Relaxed structures: SnO2

Biaxial strain was applied to SnO2 in the (001) plane. Positive strain is tensile. The atoms and the rest of the lattice relaxed, so that the only stress is the imposed one.

SnO2 (P42/mnm), relaxed in AM05 (ABINIT):
{"group": "P4_2/mnm", "cell": {"a": 4.772, "c": 3.205}, "sites": [["O", "4f", 0.1936, 0.8064, 0.5], ["Sn", "2a", 0, 0, 0]]}

SnO2 (P42/mnm), relaxed in revPBE+D3(BJ) (SIESTA):
{"group": "P4_2/mnm", "cell": {"a": 4.826, "c": 3.286}, "sites": [["O", "4f", 0.1929, 0.8071, 0.5], ["Sn", "2a", 0, 0, 0]]}

SnO2 (P42/mnm), -1.5% biaxial strain in the (001) plane, relaxed in AM05 (ABINIT):
{"group": "P4_2/mnm", "cell": {"a": 4.7, "c": 3.24}, "sites": [["O", "4f", 0.1934, 0.8066, 0.5], ["Sn", "2a", 0, 0, 0]]}

SnO2 (P42/mnm), -1.5% biaxial strain in the (001) plane, relaxed in revPBE+D3(BJ) (SIESTA):
{"group": "P4_2/mnm", "cell": {"a": 4.753, "c": 3.322}, "sites": [["O", "4f", 0.1926, 0.8074, 0.5], ["Sn", "2a", 0, 0, 0]]}

SnO2 (P42/mnm), +1.5% biaxial strain in the (001) plane, relaxed in PBEsol (Quantum ESPRESSO):
{"group": "P4_2/mnm", "cell": {"a": 4.842, "c": 3.181}, "sites": [["O", "4f", 0.1936, 0.8064, 0.5], ["Sn", "2a", 0, 0, 0]]}

SnO2 (P42/mnm), +1.5% biaxial strain in the (001) plane, relaxed in AM05 (ABINIT):
{"group": "P4_2/mnm", "cell": {"a": 4.843, "c": 3.175}, "sites": [["O", "4f", 0.1933, 0.8067, 0.5], ["Sn", "2a", 0, 0, 0]]}

SnO2 (P42/mnm), +1.5% biaxial strain in the (001) plane, relaxed in revPBE+D3(BJ) (SIESTA):
{"group": "P4_2/mnm", "cell": {"a": 4.898, "c": 3.253}, "sites": [["O", "4f", 0.193, 0.807, 0.5], ["Sn", "2a", 0, 0, 0]]}

SnO2 (P42/mnm), +3% biaxial strain in the (001) plane, relaxed in PBEsol (Quantum ESPRESSO):
{"group": "P4_2/mnm", "cell": {"a": 4.914, "c": 3.153}, "sites": [["O", "4f", 0.1931, 0.8069, 0.5], ["Sn", "2a", 0, 0, 0]]}

SnO2 (P42/mnm), +3% biaxial strain in the (001) plane, relaxed in AM05 (ABINIT):
{"group": "P4_2/mnm", "cell": {"a": 4.915, "c": 3.148}, "sites": [["O", "4f", 0.1926, 0.8074, 0.5], ["Sn", "2a", 0, 0, 0]]}

SnO2 (P42/mnm), +3% biaxial strain in the (001) plane, relaxed in revPBE+D3(BJ) (SIESTA):
{"group": "P4_2/mnm", "cell": {"a": 4.971, "c": 3.226}, "sites": [["O", "4f", 0.1925, 0.8075, 0.5], ["Sn", "2a", 0, 0, 0]]}

SnO2 (P42/mnm), +3% biaxial strain in the (001) plane, other dimensions held, relaxed in PBEsol (Quantum ESPRESSO):
{"group": "P4_2/mnm", "cell": {"a": 4.914, "c": 3.213}, "sites": [["O", "4f", 0.1922, 0.8078, 0.5], ["Sn", "2a", 0, 0, 0]]}

SnO2 (P42/mnm), +3% biaxial strain in the (001) plane, other dimensions held, relaxed in AM05 (ABINIT):
{"group": "P4_2/mnm", "cell": {"a": 4.915, "c": 3.205}, "sites": [["O", "4f", 0.1918, 0.8082, 0.5], ["Sn", "2a", 0, 0, 0]]}

SnO2 (P42/mnm), +3% biaxial strain in the (001) plane, other dimensions held, relaxed in revPBE+D3(BJ) (SIESTA):
{"group": "P4_2/mnm", "cell": {"a": 4.971, "c": 3.286}, "sites": [["O", "4f", 0.1918, 0.8082, 0.5], ["Sn", "2a", 0, 0, 0]]}
